Relaxed structures: AlSiS

In AlSiS, every S atom was replaced by Se or Te. Each began in the structure of AlSiS, and the atoms and the lattice relaxed within its symmetry.

AlSiS (R-3m), relaxed in r2SCAN+rVV10:
{"group": "R-3m", "cell": {"a": 3.699, "c": 32.552}, "sites": [["Al", "6c", 0, 0, 0.2544], ["S", "6c", 0, 0, 0.3828], ["Si", "6c", 0, 0, 0.1798]]}

AlSiS (R-3m), relaxed in rVV10:
{"group": "R-3m", "cell": {"a": 3.741, "c": 32.52}, "sites": [["Al", "6c", 0, 0, 0.2549], ["S", "6c", 0, 0, 0.3819], ["Si", "6c", 0, 0, 0.1798]]}

AlSiSe (R-3m), relaxed in r2SCAN+rVV10:
{"group": "R-3m", "cell": {"a": 3.803, "c": 33.649}, "sites": [["Al", "6c", 0, 0, 0.2508], ["Se", "6c", 0, 0, 0.3832], ["Si", "6c", 0, 0, 0.1787]]}

AlSiSe (R-3m), relaxed in rVV10:
{"group": "R-3m", "cell": {"a": 3.853, "c": 33.677}, "sites": [["Al", "6c", 0, 0, 0.2513], ["Se", "6c", 0, 0, 0.382], ["Si", "6c", 0, 0, 0.1786]]}

AlSiTe (R-3m), relaxed in r2SCAN+rVV10:
{"group": "R-3m", "cell": {"a": 3.995, "c": 35.336}, "sites": [["Al", "6c", 0, 0, 0.2458], ["Si", "6c", 0, 0, 0.177], ["Te", "6c", 0, 0, 0.3842]]}

AlSiTe (R-3m), relaxed in rVV10:
{"group": "R-3m", "cell": {"a": 4.044, "c": 35.351}, "sites": [["Al", "6c", 0, 0, 0.2464], ["Si", "6c", 0, 0, 0.1771], ["Te", "6c", 0, 0, 0.383]]}

AlSiSe (R-3m), held on the lattice of AlSiS, relaxed in r2SCAN+rVV10:
{"group": "R-3m", "cell": {"a": 3.699, "c": 32.551}, "sites": [["Al", "6c", 0, 0, 0.2531], ["Se", "6c", 0, 0, 0.3789], ["Si", "6c", 0, 0, 0.1795]]}

AlSiSe (R-3m), held on the lattice of AlSiS, relaxed in rVV10:
{"group": "R-3m", "cell": {"a": 3.741, "c": 32.52}, "sites": [["Al", "6c", 0, 0, 0.2534], ["Se", "6c", 0, 0, 0.3781], ["Si", "6c", 0, 0, 0.1793]]}
